Relaxed structures: CoCuSi2

Biaxial strain was applied to CoCuSi2 in the (001) plane. Positive strain is tensile. Indices refer to the conventional cell of the ordered crystal (Pmc21). The atoms and the rest of the lattice relaxed, so that the only stress is the imposed one.

CoCuSi2 (Pmc21), +0.75% biaxial strain in the (001) plane, relaxed in PBEsol (VASP):
{"group": "Pmc2_1", "cell": {"a": 3.348, "b": 5.699, "c": 5.15}, "sites": [["Co", "2a", 0, 0.064, 0.5116], ["Cu", "2b", 0.5, 0.4367, 0.4961], ["Si", "2a", 0, 0.3107, 0.1718], ["Si", "2b", 0.5, 0.1452, 0.8205]]}

CoCuSi2 (Pmc21), +1.5% biaxial strain in the (001) plane, relaxed in PBEsol (VASP):
{"group": "Pmc2_1", "cell": {"a": 3.373, "b": 5.742, "c": 5.112}, "sites": [["Co", "2a", 0, 0.0623, 0.5116], ["Cu", "2b", 0.5, 0.4374, 0.4965], ["Si", "2a", 0, 0.3109, 0.172], ["Si", "2b", 0.5, 0.1441, 0.8198]]}

CoCuSi2 (Pmc21), +2.25% biaxial strain in the (001) plane, relaxed in PBEsol (VASP):
{"group": "Pmc2_1", "cell": {"a": 3.398, "b": 5.784, "c": 5.07}, "sites": [["Co", "2a", 0, 0.0604, 0.5118], ["Cu", "2b", 0.5, 0.4381, 0.4969], ["Si", "2a", 0, 0.3112, 0.1722], ["Si", "2b", 0.5, 0.1429, 0.8191]]}

CoCuSi2 (Pmc21), +2.25% biaxial strain in the (001) plane, other dimensions held, relaxed in PBEsol (VASP):
{"group": "Pmc2_1", "cell": {"a": 3.398, "b": 5.784, "c": 5.185}, "sites": [["Co", "2a", 0, 0.0613, 0.5104], ["Cu", "2b", 0.5, 0.438, 0.4979], ["Si", "2a", 0, 0.3095, 0.1731], ["Si", "2b", 0.5, 0.1438, 0.8187]]}
